Relaxed structures: SrLa2TiO6

In SrLa2TiO6, every La atom was replaced by Sc, Fe, In or Bi. Each began in the structure of SrLa2TiO6, and the atoms and the lattice relaxed within its symmetry.

SrLa2TiO6 (R32), unstable to distortion according to a learned potential, relaxed in AM05 (VASP):
{"group": "R32", "cell": {"a": 6.092, "c": 16.02}, "sites": [["La", "6c", 0, 0, 0.2554], ["O", "9d", 0, 0.3837, 0], ["O", "9e", 0, 0.7056, 0.5], ["Sr", "3a", 0, 0, 0], ["Ti", "3b", 0, 0, 0.5]]}

SrLa2TiO6 (R32), unstable to distortion according to a learned potential, relaxed in BLYP (SIESTA):
{"group": "R32", "cell": {"a": 6.231, "c": 16.605}, "sites": [["La", "6c", 0, 0, 0.2562], ["O", "9d", 0, 0.3816, 0], ["O", "9e", 0, 0.708, 0.5], ["Sr", "3a", 0, 0, 0], ["Ti", "3b", 0, 0, 0.5]]}

SrSc2TiO6 (R32), unstable to distortion according to a learned potential, relaxed in AM05 (VASP):
{"group": "R32", "cell": {"a": 5.548, "c": 14.147}, "sites": [["O", "9d", 0, 0.4242, 0], ["O", "9e", 0, 0.6704, 0.5], ["Sc", "6c", 0, 0, 0.2557], ["Sr", "3a", 0, 0, 0], ["Ti", "3b", 0, 0, 0.5]]}

SrSc2TiO6 (R32), unstable to distortion according to a learned potential, relaxed in BLYP (SIESTA):
{"group": "R32", "cell": {"a": 5.654, "c": 14.557}, "sites": [["O", "9d", 0, 0.4249, 0], ["O", "9e", 0, 0.6721, 0.5], ["Sc", "6c", 0, 0, 0.2574], ["Sr", "3a", 0, 0, 0], ["Ti", "3b", 0, 0, 0.5]]}

SrFe2TiO6 (R32), spin-polarized, not the ground state, unstable to distortion according to a learned potential, relaxed in AM05 (VASP):
{"group": "R32", "cell": {"a": 5.268, "c": 13.088}, "sites": [["Fe", "6c", 0, 0, 0.254], ["O", "9d", 0, 0.4464, 0], ["O", "9e", 0, 0.6434, 0.5], ["Sr", "3a", 0, 0, 0], ["Ti", "3b", 0, 0, 0.5]]}

SrFe2TiO6 (R32), spin-polarized, not the ground state, unstable to distortion according to a learned potential, relaxed in BLYP (SIESTA):
{"group": "R32", "cell": {"a": 5.448, "c": 13.798}, "sites": [["Fe", "6c", 0, 0, 0.2561], ["O", "9d", 0, 0.4433, 0], ["O", "9e", 0, 0.6551, 0.5], ["Sr", "3a", 0, 0, 0], ["Ti", "3b", 0, 0, 0.5]]}

SrIn2TiO6 (R32), unstable to distortion according to a learned potential, relaxed in AM05 (VASP):
{"group": "R32", "cell": {"a": 5.69, "c": 14.262}, "sites": [["In", "6c", 0, 0, 0.2535], ["O", "9d", 0, 0.4072, 0], ["O", "9e", 0, 0.6764, 0.5], ["Sr", "3a", 0, 0, 0], ["Ti", "3b", 0, 0, 0.5]]}

SrIn2TiO6 (R32), unstable to distortion according to a learned potential, relaxed in BLYP (SIESTA):
{"group": "R32", "cell": {"a": 5.851, "c": 14.784}, "sites": [["In", "6c", 0, 0, 0.2554], ["O", "9d", 0, 0.4033, 0], ["O", "9e", 0, 0.6818, 0.5], ["Sr", "3a", 0, 0, 0], ["Ti", "3b", 0, 0, 0.5]]}

SrBi2TiO6 (R32), unstable to distortion according to a learned potential, relaxed in AM05 (VASP):
{"group": "R32", "cell": {"a": 6.022, "c": 15.607}, "sites": [["Bi", "6c", 0, 0, 0.2557], ["O", "9d", 0, 0.3956, 0], ["O", "9e", 0, 0.7031, 0.5], ["Sr", "3a", 0, 0, 0], ["Ti", "3b", 0, 0, 0.5]]}

SrBi2TiO6 (R32), unstable to distortion according to a learned potential, relaxed in BLYP (SIESTA):
{"group": "R32", "cell": {"a": 6.185, "c": 16.207}, "sites": [["Bi", "6c", 0, 0, 0.2563], ["O", "9d", 0, 0.3893, 0], ["O", "9e", 0, 0.7067, 0.5], ["Sr", "3a", 0, 0, 0], ["Ti", "3b", 0, 0, 0.5]]}

SrIn2TiO6 (R32), held on the lattice of SrLa2TiO6, relaxed in PBEsol (Quantum ESPRESSO):
{"group": "R32", "cell": {"a": 6.077, "c": 15.838}, "sites": [["In", "6c", 0, 0, 0.2672], ["O", "9d", 0, 0.3976, 0], ["O", "9e", 0, 0.6997, 0.5], ["Sr", "3a", 0, 0, 0], ["Ti", "3b", 0, 0, 0.5]]}

SrIn2TiO6 (R32), held on the lattice of SrLa2TiO6, relaxed in AM05 (VASP):
{"group": "R32", "cell": {"a": 6.092, "c": 16.02}, "sites": [["In", "6c", 0, 0, 0.2692], ["O", "9d", 0, 0.3978, 0], ["O", "9e", 0, 0.7006, 0.5], ["Sr", "3a", 0, 0, 0], ["Ti", "3b", 0, 0, 0.5]]}

SrIn2TiO6 (R32), held on the lattice of SrLa2TiO6, relaxed in BLYP (SIESTA):
{"group": "R32", "cell": {"a": 6.23, "c": 16.602}, "sites": [["In", "6c", 0, 0, 0.2692], ["O", "9d", 0, 0.3935, 0], ["O", "9e", 0, 0.7044, 0.5], ["Sr", "3a", 0, 0, 0], ["Ti", "3b", 0, 0, 0.5]]}
